Relaxed structures: RbKCl2

In RbKCl2, one Rb atom in 8 was replaced by Na, Ba or Ra. All runs used one cell of 32 atoms, in which the atoms and the lattice relaxed.

RbKCl2 (Fm-3m), relaxed in r2SCAN (VASP):
{"group": "Fm-3m", "cell": {"a": 7.715}, "sites": [["Cl", "8c", 0.25, 0.25, 0.25], ["K", "4b", 0, 0, 0.5], ["Rb", "4a", 0, 0, 0]]}

RbKCl2 (Fm-3m), relaxed in PBEsol (VASP):
{"group": "Fm-3m", "cell": {"a": 7.641}, "sites": [["Cl", "8c", 0.25, 0.25, 0.25], ["K", "4b", 0, 0, 0.5], ["Rb", "4a", 0, 0, 0]]}

Na substituting for Rb in RbKCl2 (Fm-3m), 1 in 8, relaxed in r2SCAN (VASP):
{"group": "Fm-3m", "cell": {"a": 15.33}, "sites": [["Cl", "32f", 0.1209, 0.1209, 0.1209], ["Cl", "32f", 0.126, 0.126, 0.374], ["K", "8c", 0.25, 0.25, 0.25], ["K", "24e", 0, 0, 0.2465], ["Na", "4a", 0, 0, 0], ["Rb", "4b", 0, 0, 0.5], ["Rb", "24d", 0, 0.25, 0.25]]}

Na substituting for Rb in RbKCl2 (Fm-3m), 1 in 8, relaxed in PBEsol (VASP):
{"group": "Fm-3m", "cell": {"a": 15.185}, "sites": [["Cl", "32f", 0.1211, 0.1211, 0.1211], ["Cl", "32f", 0.126, 0.126, 0.374], ["K", "8c", 0.25, 0.25, 0.25], ["K", "24e", 0, 0, 0.2463], ["Na", "4a", 0, 0, 0], ["Rb", "4b", 0, 0, 0.5], ["Rb", "24d", 0, 0.25, 0.25]]}

Ba substituting for Rb in RbKCl2 (Fm-3m), 1 in 8, relaxed in r2SCAN (VASP):
{"group": "Fm-3m", "cell": {"a": 15.548}, "sites": [["Ba", "4a", 0, 0, 0], ["Cl", "32f", 0.1205, 0.1205, 0.1205], ["Cl", "32f", 0.126, 0.126, 0.374], ["K", "8c", 0.25, 0.25, 0.25], ["K", "24e", 0, 0, 0.2561], ["Rb", "4b", 0, 0, 0.5], ["Rb", "24d", 0, 0.25, 0.25]]}

Ba substituting for Rb in RbKCl2 (Fm-3m), 1 in 8, relaxed in PBEsol (VASP):
{"group": "Fm-3m", "cell": {"a": 15.436}, "sites": [["Ba", "4a", 0, 0, 0], ["Cl", "32f", 0.1189, 0.1189, 0.1189], ["Cl", "32f", 0.1264, 0.1264, 0.3736], ["K", "8c", 0.25, 0.25, 0.25], ["K", "24e", 0, 0, 0.2566], ["Rb", "4b", 0, 0, 0.5], ["Rb", "24d", 0, 0.25, 0.25]]}

Ra substituting for Rb in RbKCl2 (Fm-3m), 1 in 8, relaxed in r2SCAN (VASP):
{"group": "Fm-3m", "cell": {"a": 15.647}, "sites": [["Cl", "32f", 0.1215, 0.1215, 0.1215], ["Cl", "32f", 0.1255, 0.1255, 0.3745], ["K", "8c", 0.25, 0.25, 0.25], ["K", "24e", 0, 0, 0.2598], ["Ra", "4a", 0, 0, 0], ["Rb", "4b", 0, 0, 0.5], ["Rb", "24d", 0, 0.25, 0.25]]}

Ra substituting for Rb in RbKCl2 (Fm-3m), 1 in 8, relaxed in PBEsol (VASP):
{"group": "Fm-3m", "cell": {"a": 15.501}, "sites": [["Cl", "32f", 0.1208, 0.1208, 0.1208], ["Cl", "32f", 0.1259, 0.1259, 0.3741], ["K", "8c", 0.25, 0.25, 0.25], ["K", "24e", 0, 0, 0.2583], ["Ra", "4a", 0, 0, 0], ["Rb", "4b", 0, 0, 0.5], ["Rb", "24d", 0, 0.25, 0.25]]}
